Relaxed structures: Zr3C2Sn

One point defect at a time was put into Zr3C2Sn: C vacancy; Zr vacancy (6-fold site); Zr vacancy (3-fold site). The perfect cell has 36 atoms. Its lattice was held, and the atoms relaxed.

Zr3C2Sn (P63/mmc), relaxed in r2SCAN:
{"group": "P6_3/mmc", "cell": {"a": 3.372, "c": 20.01}, "sites": [["C", "4f", "1/3", "2/3", 0.0699], ["Sn", "2b", 0, 0, 0.25], ["Zr", "2a", 0, 0, 0], ["Zr", "4f", "1/3", "2/3", 0.6283]]}

Zr3C2Sn (P63/mmc), relaxed in PBEsol:
{"group": "P6_3/mmc", "cell": {"a": 3.34, "c": 19.865}, "sites": [["C", "4f", "1/3", "2/3", 0.5696], ["Sn", "2b", 0, 0, 0.25], ["Zr", "2a", 0, 0, 0], ["Zr", "4f", "1/3", "2/3", 0.1283]]}

A neutral C vacancy in Zr3C2Sn (P63/mmc), 36-atom cell, relaxed in r2SCAN:
{"group": "P31m", "cell": {"a": 5.841, "c": 20.01}, "sites": [["C", "1a", 0, 0, 0.9299], ["C", "2b", "1/3", "2/3", 0.5701], ["C", "2b", "1/3", "2/3", 0.9302], ["C", "3c", 0, 0.3336, 0.07], ["C", "3c", 0, 0.3341, 0.4307], ["Sn", "3c", 0, 0.6701, 0.2496], ["Sn", "3c", 0, 0.6704, 0.7502], ["Zr", "1a", 0, 0, 0.1281], ["Zr", "1a", 0, 0, 0.3727], ["Zr", "2b", "1/3", "2/3", 0.1283], ["Zr", "2b", "1/3", "2/3", 0.37], ["Zr", "3c", 0, 0.3339, 0.8717], ["Zr", "3c", 0, 0.3433, 0.6304], ["Zr", "3c", 0, 0.6525, 0.4981], ["Zr", "3c", 0, 0.6666, 0]]}

A neutral C vacancy in Zr3C2Sn (P63/mmc), 36-atom cell, relaxed in PBEsol:
{"group": "P31m", "cell": {"a": 5.785, "c": 19.865}, "sites": [["C", "1a", 0, 0, 0.9302], ["C", "2b", "1/3", "2/3", 0.5699], ["C", "2b", "1/3", "2/3", 0.9304], ["C", "3c", 0, 0.3335, 0.0696], ["C", "3c", 0, 0.3339, 0.4311], ["Sn", "3c", 0, 0.669, 0.7502], ["Sn", "3c", 0, 0.6691, 0.2496], ["Zr", "1a", 0, 0, 0.1281], ["Zr", "1a", 0, 0, 0.3725], ["Zr", "2b", "1/3", "2/3", 0.1283], ["Zr", "2b", "1/3", "2/3", 0.3702], ["Zr", "3c", 0, 0.3338, 0.8717], ["Zr", "3c", 0, 0.3419, 0.6303], ["Zr", "3c", 0, 0.6537, 0.4982], ["Zr", "3c", 0, 0.6666, 0]]}

A neutral Zr vacancy (6-fold site) in Zr3C2Sn (P63/mmc), 36-atom cell, relaxed in r2SCAN:
{"group": "P-31m", "cell": {"a": 5.841, "c": 20.01}, "sites": [["C", "6k", 0, 0.3331, 0.5701], ["C", "6k", 0, 0.3562, 0.9262], ["Sn", "2e", 0, 0, 0.2516], ["Sn", "4h", "1/3", "2/3", 0.2492], ["Zr", "1b", 0, 0, 0.5], ["Zr", "2c", "1/3", "2/3", 0], ["Zr", "2d", "1/3", "2/3", 0.5], ["Zr", "6k", 0, 0.3197, 0.126], ["Zr", "6k", 0, 0.3337, 0.3717]]}

A neutral Zr vacancy (6-fold site) in Zr3C2Sn (P63/mmc), 36-atom cell, relaxed in PBEsol:
{"group": "P-31m", "cell": {"a": 5.785, "c": 19.865}, "sites": [["C", "6k", 0, 0.3331, 0.5698], ["C", "6k", 0, 0.3543, 0.9268], ["Sn", "2e", 0, 0, 0.2514], ["Sn", "4h", "1/3", "2/3", 0.249], ["Zr", "1b", 0, 0, 0.5], ["Zr", "2c", "1/3", "2/3", 0], ["Zr", "2d", "1/3", "2/3", 0.5], ["Zr", "6k", 0, 0.3203, 0.1261], ["Zr", "6k", 0, 0.3337, 0.3717]]}

A neutral Zr vacancy (3-fold site) in Zr3C2Sn (P63/mmc), 36-atom cell, relaxed in r2SCAN:
{"group": "P31m", "cell": {"a": 5.841, "c": 20.01}, "sites": [["C", "1a", 0, 0, 0.5709], ["C", "1a", 0, 0, 0.9312], ["C", "2b", "1/3", "2/3", 0.5711], ["C", "2b", "1/3", "2/3", 0.9283], ["C", "3c", 0, 0.3334, 0.4312], ["C", "3c", 0, 0.3607, 0.0669], ["Sn", "3c", 0, 0.6661, 0.7504], ["Sn", "3c", 0, 0.6678, 0.2498], ["Zr", "1a", 0, 0, 0.3719], ["Zr", "2b", "1/3", "2/3", 0.1257], ["Zr", "2b", "1/3", "2/3", 0.3735], ["Zr", "3c", 0, 0.3331, 0.6291], ["Zr", "3c", 0, 0.3349, 0.8707], ["Zr", "3c", 0, 0.6671, 0.5012], ["Zr", "3c", 0, 0.6746, 0.0009]]}

A neutral Zr vacancy (3-fold site) in Zr3C2Sn (P63/mmc), 36-atom cell, relaxed in PBEsol:
{"group": "P31m", "cell": {"a": 5.785, "c": 19.865}, "sites": [["C", "1a", 0, 0, 0.5704], ["C", "1a", 0, 0, 0.9316], ["C", "2b", "1/3", "2/3", 0.5707], ["C", "2b", "1/3", "2/3", 0.929], ["C", "3c", 0, 0.3335, 0.4313], ["C", "3c", 0, 0.3578, 0.0673], ["Sn", "3c", 0, 0.6663, 0.7504], ["Sn", "3c", 0, 0.6697, 0.2493], ["Zr", "1a", 0, 0, 0.3719], ["Zr", "2b", "1/3", "2/3", 0.126], ["Zr", "2b", "1/3", "2/3", 0.3732], ["Zr", "3c", 0, 0.333, 0.6289], ["Zr", "3c", 0, 0.3348, 0.8709], ["Zr", "3c", 0, 0.667, 0.501], ["Zr", "3c", 0, 0.6741, 0.0008]]}
